Relaxed structures: GeSi2N4

One point defect at a time was put into GeSi2N4: N vacancy (site 3 of 4); Si-on-Ge antisite; N interstitial. The perfect cell has 28 atoms. Its lattice was held, and the atoms relaxed.

GeSi2N4 (P21/m), relaxed in PBEsol (GPAW):
{"group": "P2_1/m", "cell": {"a": 7.766, "b": 2.976, "c": 7.805, "beta": 119.63}, "sites": [["Ge", "2e", 0.2329, 0.25, 0.8283], ["N", "2e", 0.0404, 0.75, 0.3377], ["N", "2e", 0.3052, 0.75, 0.9845], ["N", "2e", 0.3322, 0.25, 0.3033], ["N", "2e", 0.3372, 0.25, 0.661], ["Si", "2e", 0.1781, 0.25, 0.4078], ["Si", "2e", 0.4073, 0.75, 0.2393]]}

A neutral N vacancy (site 3 of 4) in GeSi2N4 (P21/m), 28-atom cell, spin-polarized, relaxed in PBEsol (GPAW):
27
Lattice="0 -5.9514 0 7.8282 0 0.0224 -3.8947 2.9757 6.7185" pbc="T T T"
N 5.372 -5.207 0.213
N 5.372 -2.232 0.213
Si 5.327 -0.744 1.145
Si 5.302 -3.72 1.16
Si 2.304 -0.744 1.35
Si 2.294 -3.72 1.551
N 1.46 -2.208 1.932
N 1.46 0.721 1.932
N 3.892 -0.744 2.115
N -1.142 -3.72 2.192
N 3.912 -3.72 2.205
N -1.152 -0.744 2.212
Ge -0.227 -2.231 2.739
Ge -0.227 0.744 2.739
Ge 4.176 -3.72 4.031
Ge 4.157 -0.744 3.986
N 0.014 -2.246 4.582
N 5.051 -2.231 4.633
N 5.051 0.744 4.633
N 0.014 0.758 4.582
N 2.438 -3.72 4.713
N 2.438 -0.744 4.713
Si 1.642 -2.23 5.191
Si 1.642 0.742 5.191
Si -1.365 -2.231 5.666
Si -1.365 0.743 5.666
N -1.366 -0.744 6.556

A neutral Si-on-Ge antisite in GeSi2N4 (P21/m), 28-atom cell, relaxed in PBEsol (GPAW):
28
Lattice="0 -5.9514 0 7.8282 0 0.0224 -3.8947 2.9757 6.7185" pbc="T T T"
N 5.334 -5.206 0.214
N 5.334 -2.233 0.214
Si 5.304 -0.744 1.148
Si 5.295 -3.72 1.169
Si 2.304 -0.744 1.548
Si 2.317 -3.72 1.562
N 1.499 -2.232 2.011
N 1.499 0.744 2.011
N -1.106 -3.72 2.134
N -1.126 -0.744 2.165
N 3.917 -0.744 2.184
N 3.926 -3.72 2.27
Ge -0.221 -2.234 2.719
Ge -0.221 0.746 2.719
Si 4.148 -3.72 4.022
Ge 4.166 -0.744 4.013
N 5.02 -2.297 4.555
N 0.02 -2.24 4.553
N 0.02 0.752 4.553
N 5.02 0.81 4.555
N 2.515 -3.72 4.729
N 2.453 -0.744 4.743
Si 1.647 -2.238 5.189
Si 1.647 0.75 5.189
Si -1.393 -2.242 5.577
Si -1.393 0.754 5.577
N -1.434 -0.744 6.521
N -1.42 2.232 6.527

A neutral N interstitial in GeSi2N4 (P21/m), 28-atom cell, spin-polarized, relaxed in PBEsol (GPAW):
29
Lattice="0 -5.9514 0 7.8282 0 0.0224 -3.8947 2.9757 6.7185" pbc="T T T"
N 5.369 -5.257 0.163
N 1.008 -3.771 0.151
N 5.369 -2.284 0.163
Si 5.338 -3.771 1.102
Si 5.358 -0.795 1.1
Si 2.213 -3.771 1.536
Si 2.392 -0.795 1.566
N -1.087 -3.771 2.127
N 3.905 -3.771 2.083
N 1.605 -2.232 2.128
N -1.049 -0.795 2.072
N 1.605 0.642 2.128
N 4.004 -0.795 2.168
Ge -0.175 -2.276 2.668
Ge -0.175 0.685 2.668
Ge 4.194 -3.771 3.901
Ge 4.23 -0.795 4.008
N 0.091 -2.289 4.505
N 5.15 -2.31 4.452
N 0.091 0.699 4.505
N 5.15 0.72 4.452
N 2.53 -3.771 4.726
N 2.518 -0.795 4.715
Si 1.711 -2.282 5.149
Si 1.711 0.692 5.149
Si -1.315 -2.347 5.482
Si -1.315 0.756 5.482
N -1.446 -0.795 6.389
N -1.382 2.18 6.507
